Relaxed structures: Mg2Al2Se5

In Mg2Al2Se5, one Al atom in 8 was replaced by Zn, In or Sn. All runs used one cell of 36 atoms, in which the atoms and the lattice relaxed.

Zn substituting for Al in Mg2Al2Se5 (P-3m1), 1 in 8, spin-polarized, relaxed in r2SCAN+D3(BJ) (VASP):
{"group": "P3m1", "cell": {"a": 7.695, "c": 16.041}, "sites": [["Al", "1c", "2/3", "1/3", 0.3314], ["Al", "3d", 0.0068, 0.5034, 0.6655], ["Al", "3d", 0.1666, 0.3332, 0.3316], ["Mg", "1a", 0, 0, 0.1004], ["Mg", "1c", "2/3", "1/3", 0.8987], ["Mg", "3d", 0.0001, 0.5001, 0.1007], ["Mg", "3d", 0.1662, 0.3324, 0.9004], ["Se", "1a", 0, 0, 0.3968], ["Se", "1a", 0, 0, 0.8147], ["Se", "1b", "1/3", "2/3", 0.0005], ["Se", "1c", "2/3", "1/3", 0.1887], ["Se", "1c", "2/3", "1/3", 0.6058], ["Se", "3d", 0.0003, 0.5002, 0.811], ["Se", "3d", 0.1666, 0.3332, 0.1886], ["Se", "3d", 0.1684, 0.3368, 0.6028], ["Se", "3d", 0.3354, 0.1677, 0.0013], ["Se", "3d", 0.5001, 0.0002, 0.3965], ["Zn", "1a", 0, 0, 0.6678]]}

Zn substituting for Al in Mg2Al2Se5 (P-3m1), 1 in 8, spin-polarized, relaxed in rev-vdW-DF2 (VASP):
{"group": "P3m1", "cell": {"a": 7.761, "c": 16.113}, "sites": [["Al", "1c", "2/3", "1/3", 0.3326], ["Al", "3d", 0.007, 0.5035, 0.6644], ["Al", "3d", 0.1666, 0.3332, 0.3327], ["Mg", "1a", 0, 0, 0.1007], ["Mg", "1c", "2/3", "1/3", 0.8981], ["Mg", "3d", 0.0001, 0.5, 0.1012], ["Mg", "3d", 0.1661, 0.3323, 0.8998], ["Se", "1a", 0, 0, 0.3993], ["Se", "1a", 0, 0, 0.8147], ["Se", "1b", "1/3", "2/3", 0.0004], ["Se", "1c", "2/3", "1/3", 0.1888], ["Se", "1c", "2/3", "1/3", 0.6034], ["Se", "3d", 0.0005, 0.5002, 0.8109], ["Se", "3d", 0.1666, 0.3332, 0.1888], ["Se", "3d", 0.1683, 0.3367, 0.6003], ["Se", "3d", 0.3356, 0.1678, 0.0013], ["Se", "3d", 0.5001, 0.0002, 0.399], ["Zn", "1a", 0, 0, 0.6668]]}

In substituting for Al in Mg2Al2Se5 (P-3m1), 1 in 8, relaxed in r2SCAN+D3(BJ) (VASP):
{"group": "P3m1", "cell": {"a": 7.759, "c": 16.045}, "sites": [["Al", "1c", "2/3", "1/3", 0.3301], ["Al", "3d", 0.0031, 0.5016, 0.6694], ["Al", "3d", 0.1667, 0.3333, 0.3289], ["In", "1a", 0, 0, 0.672], ["Mg", "1a", 0, 0, 0.098], ["Mg", "1c", "2/3", "1/3", 0.9005], ["Mg", "3d", 0.1697, 0.3395, 0.9033], ["Mg", "3d", 0.5013, 0.0026, 0.0999], ["Se", "1a", 0, 0, 0.394], ["Se", "1a", 0, 0, 0.8255], ["Se", "1b", "1/3", "2/3", 0.0011], ["Se", "1c", "2/3", "1/3", 0.1881], ["Se", "1c", "2/3", "1/3", 0.6062], ["Se", "3d", 0, 0.5, 0.812], ["Se", "3d", 0.0005, 0.5002, 0.3941], ["Se", "3d", 0.1665, 0.3331, 0.1866], ["Se", "3d", 0.1749, 0.3497, 0.5996], ["Se", "3d", 0.336, 0.168, 0.0011]]}

In substituting for Al in Mg2Al2Se5 (P-3m1), 1 in 8, relaxed in rev-vdW-DF2 (VASP):
{"group": "P3m1", "cell": {"a": 7.826, "c": 16.112}, "sites": [["Al", "1c", "2/3", "1/3", 0.3313], ["Al", "3d", 0.0032, 0.5016, 0.6683], ["Al", "3d", 0.1666, 0.3332, 0.3298], ["In", "1a", 0, 0, 0.6713], ["Mg", "1a", 0, 0, 0.0983], ["Mg", "1c", "2/3", "1/3", 0.8999], ["Mg", "3d", 0.1701, 0.3402, 0.9028], ["Mg", "3d", 0.5014, 0.0028, 0.1004], ["Se", "1a", 0, 0, 0.3965], ["Se", "1a", 0, 0, 0.8259], ["Se", "1b", "1/3", "2/3", 0.0013], ["Se", "1c", "2/3", "1/3", 0.1883], ["Se", "1c", "2/3", "1/3", 0.6037], ["Se", "3d", 0.0006, 0.5003, 0.3965], ["Se", "3d", 0.1665, 0.333, 0.1865], ["Se", "3d", 0.1749, 0.3497, 0.5972], ["Se", "3d", 0.336, 0.168, 0.001], ["Se", "3d", 0.5, 0.0001, 0.812]]}

Sn substituting for Al in Mg2Al2Se5 (P-3m1), 1 in 8, spin-polarized, relaxed in r2SCAN+D3(BJ) (VASP):
{"group": "P3m1", "cell": {"a": 7.79, "c": 16.03}, "sites": [["Al", "1c", "2/3", "1/3", 0.3302], ["Al", "3d", 0.0047, 0.5023, 0.6694], ["Al", "3d", 0.1667, 0.3333, 0.3292], ["Mg", "1a", 0, 0, 0.0981], ["Mg", "1c", "2/3", "1/3", 0.9002], ["Mg", "3d", 0.1705, 0.3409, 0.9041], ["Mg", "3d", 0.5014, 0.0028, 0.1005], ["Se", "1a", 0, 0, 0.3941], ["Se", "1a", 0, 0, 0.8277], ["Se", "1b", "1/3", "2/3", 0.0018], ["Se", "1c", "2/3", "1/3", 0.1879], ["Se", "1c", "2/3", "1/3", 0.6074], ["Se", "3d", 0.0002, 0.5001, 0.3938], ["Se", "3d", 0.0003, 0.5001, 0.8124], ["Se", "3d", 0.1664, 0.3329, 0.1866], ["Se", "3d", 0.1817, 0.3635, 0.5972], ["Se", "3d", 0.3364, 0.1682, 0.0013], ["Sn", "1a", 0, 0, 0.6694]]}

Sn substituting for Al in Mg2Al2Se5 (P-3m1), 1 in 8, spin-polarized, relaxed in rev-vdW-DF2 (VASP):
{"group": "P3m1", "cell": {"a": 7.857, "c": 16.096}, "sites": [["Al", "1c", "2/3", "1/3", 0.3314], ["Al", "3d", 0.0046, 0.5023, 0.6681], ["Al", "3d", 0.1667, 0.3333, 0.3303], ["Mg", "1a", 0, 0, 0.0984], ["Mg", "1c", "2/3", "1/3", 0.8996], ["Mg", "3d", 0.1707, 0.3414, 0.9037], ["Mg", "3d", 0.5015, 0.003, 0.1011], ["Se", "1a", 0, 0, 0.3967], ["Se", "1a", 0, 0, 0.8285], ["Se", "1b", "1/3", "2/3", 0.0019], ["Se", "1c", "2/3", "1/3", 0.1881], ["Se", "1c", "2/3", "1/3", 0.6046], ["Se", "3d", 0.0002, 0.5001, 0.8122], ["Se", "3d", 0.0003, 0.5002, 0.3964], ["Se", "3d", 0.1664, 0.3327, 0.1866], ["Se", "3d", 0.1817, 0.3635, 0.5945], ["Se", "3d", 0.3367, 0.1683, 0.0013], ["Sn", "1a", 0, 0, 0.6684]]}
